Relaxed structures: Zr3HfO8

In Zr3HfO8, every Hf atom was replaced by Si, Ge or Nb. Each began in the structure of Zr3HfO8, and the atoms and the lattice relaxed within its symmetry.

Zr3GeO8 (Amm2), unstable to distortion according to a learned potential, relaxed in PBEsol (VASP):
{"group": "Amm2", "cell": {"a": 3.589, "b": 6.887, "c": 10.59}, "sites": [["Ge", "2a", 0, 0, 0.0102], ["O", "2b", 0.5, 0, 0.0798], ["O", "2b", 0.5, 0, 0.3503], ["O", "2b", 0.5, 0, 0.5938], ["O", "2b", 0.5, 0, 0.8334], ["O", "4d", 0, 0.2271, 0.9139], ["O", "4d", 0, 0.2349, 0.1547], ["Zr", "2a", 0, 0, 0.5003], ["Zr", "4e", 0.5, 0.2468, 0.7475]]}

Zr3GeO8 (Amm2), held on the lattice of Zr3HfO8, relaxed in PBEsol (VASP):
{"group": "Amm2", "cell": {"a": 3.579, "b": 7.155, "c": 10.329}, "sites": [["Ge", "2a", 0, 0, 0.9966], ["O", "2b", 0.5, 0, 0.0827], ["O", "2b", 0.5, 0, 0.3483], ["O", "2b", 0.5, 0, 0.5962], ["O", "2b", 0.5, 0, 0.8393], ["O", "4d", 0, 0.2306, 0.9121], ["O", "4d", 0, 0.2492, 0.6552], ["Zr", "2a", 0, 0, 0.5027], ["Zr", "4e", 0.5, 0.2452, 0.7499]]}
